Relaxed structures: Hf2IrAl3

Films of Hf2IrAl3 with (10-10) faces were cut to different thicknesses. Each has the bulk's composition, and bare surfaces. Indices refer to the conventional cell of the ordered crystal (P63/mmc). The in-plane lattice was held at the bulk's, and all atoms relaxed.

The (10-10) surface of Hf2IrAl3 (P63/mmc), 4.5 Å film, relaxed in r2SCAN (VASP):
12
Lattice="5.2207 0 0 0 8.405 0 0 0 16.0358" pbc="T T F"
Al 2.61 2.101 6.419
Hf 0 0.568 6.644
Hf 0 3.635 6.644
Al 1.278 6.304 7.234
Al 3.943 6.304 7.234
Ir 2.61 0 8.018
Ir 2.61 4.202 8.018
Al 1.278 2.101 8.802
Al 3.943 2.101 8.802
Hf 0 4.77 9.392
Hf 0 7.837 9.392
Al 2.61 6.304 9.617

The (10-10) surface of Hf2IrAl3 (P63/mmc), 4.5 Å film, relaxed in PBEsol (GPAW):
12
Lattice="5.2164 0 0 0 8.3765 0 0 0 16.0358" pbc="T T F"
Al 2.608 2.094 6.446
Hf 0 0.556 6.697
Hf 0 3.633 6.697
Al 1.275 6.282 7.202
Al 3.941 6.282 7.202
Ir 2.608 0 8.018
Ir 2.608 4.188 8.018
Al 1.275 2.094 8.834
Al 3.941 2.094 8.834
Hf 0 4.744 9.339
Hf 0 7.821 9.339
Al 2.608 6.282 9.59

The (10-10) surface of Hf2IrAl3 (P63/mmc), 9.0 Å film, relaxed in r2SCAN (VASP):
24
Lattice="5.2207 0 0 0 8.405 0 0 0 20.5472" pbc="T T F"
Al 2.61 2.101 6.381
Hf 0 0.567 6.681
Hf 0 3.636 6.681
Al 1.267 6.304 7.217
Al 3.954 6.304 7.217
Ir 2.61 4.232 7.938
Ir 2.61 8.375 7.938
Al 1.312 2.101 8.761
Al 3.909 2.101 8.761
Al 2.61 6.304 9.51
Hf 0 4.754 9.566
Hf 0 7.854 9.566
Hf 2.61 0.551 10.982
Al 0 2.101 11.037
Hf 2.61 3.651 10.982
Al 1.298 6.304 11.786
Al 3.922 6.304 11.786
Ir 0 0.029 12.61
Ir 0 4.173 12.61
Al 1.343 2.101 13.33
Al 3.877 2.101 13.33
Hf 2.61 4.769 13.866
Hf 2.61 7.838 13.866
Al 0 6.304 14.167

The (10-10) surface of Hf2IrAl3 (P63/mmc), 9.0 Å film, relaxed in PBEsol (GPAW):
24
Lattice="5.2164 0 0 0 8.3765 0 0 0 20.5472" pbc="T T F"
Al 2.608 2.094 6.377
Hf 0 0.563 6.706
Hf 0 3.625 6.706
Al 1.266 6.282 7.199
Al 3.951 6.282 7.199
Ir 2.608 4.216 7.933
Ir 2.608 8.348 7.933
Al 1.31 2.094 8.773
Al 3.906 2.094 8.773
Al 2.608 6.282 9.501
Hf 0 4.74 9.569
Hf 0 7.825 9.569
Hf 2.608 0.551 10.979
Al 0 2.094 11.046
Hf 2.608 3.637 10.979
Al 1.298 6.282 11.774
Al 3.919 6.282 11.774
Ir 0 0.028 12.614
Ir 0 4.16 12.614
Al 1.343 2.094 13.348
Al 3.874 2.094 13.348
Hf 2.608 4.752 13.842
Hf 2.608 7.813 13.842
Al 0 6.282 14.17

The (10-10) surface of Hf2IrAl3 (P63/mmc), 13.5 Å film, relaxed in r2SCAN (VASP):
36
Lattice="5.2207 0 0 0 8.405 0 0 0 25.0586" pbc="T T F"
Al 2.61 2.101 6.377
Hf 0 0.571 6.671
Hf 0 3.632 6.671
Al 1.264 6.304 7.223
Al 3.956 6.304 7.223
Ir 2.61 4.231 7.956
Ir 2.61 8.377 7.956
Al 1.311 2.101 8.747
Al 3.91 2.101 8.747
Al 2.61 6.304 9.518
Hf 0 4.75 9.553
Hf 0 7.857 9.553
Hf 2.61 0.552 11.016
Al 0 2.101 11.013
Hf 2.61 3.651 11.016
Al 1.318 6.304 11.764
Al 3.903 6.304 11.764
Ir 0 0 12.529
Ir 0 4.202 12.529
Al 1.318 2.101 13.294
Al 3.903 2.101 13.294
Hf 2.61 4.754 14.043
Al 0 6.304 14.046
Hf 2.61 7.853 14.043
Hf 0 0.548 15.506
Al 2.61 2.101 15.541
Hf 0 3.655 15.506
Al 1.311 6.304 16.311
Al 3.91 6.304 16.311
Ir 2.61 0.028 17.102
Ir 2.61 4.174 17.102
Al 1.264 2.101 17.835
Al 3.956 2.101 17.835
Hf 0 4.773 18.387
Hf 0 7.834 18.387
Al 2.61 6.304 18.682

The (10-10) surface of Hf2IrAl3 (P63/mmc), 13.5 Å film, relaxed in PBEsol (GPAW):
36
Lattice="5.2164 0 0 0 8.3765 0 0 0 25.0586" pbc="T T F"
Al 2.608 2.094 6.373
Hf 0 0.567 6.692
Hf 0 3.621 6.692
Al 1.263 6.282 7.206
Al 3.954 6.282 7.206
Ir 2.608 4.215 7.95
Ir 2.608 8.35 7.95
Al 1.311 2.094 8.758
Al 3.905 2.094 8.758
Al 2.608 6.282 9.511
Hf 0 4.731 9.552
Hf 0 7.833 9.552
Hf 2.608 0.548 11.014
Al 0 2.094 11.014
Hf 2.608 3.641 11.014
Al 1.32 6.282 11.763
Al 3.897 6.282 11.763
Ir 0 0 12.529
Ir 0 4.188 12.529
Al 1.32 2.094 13.296
Al 3.897 2.094 13.296
Hf 2.608 4.736 14.044
Al 0 6.282 14.045
Hf 2.608 7.829 14.044
Hf 0 0.543 15.507
Al 2.608 2.094 15.547
Hf 0 3.645 15.507
Al 1.311 6.282 16.301
Al 3.905 6.282 16.301
Ir 2.608 0.027 17.108
Ir 2.608 4.161 17.108
Al 1.263 2.094 17.853
Al 3.954 2.094 17.853
Hf 0 4.756 18.367
Hf 0 7.809 18.367
Al 2.608 6.282 18.686
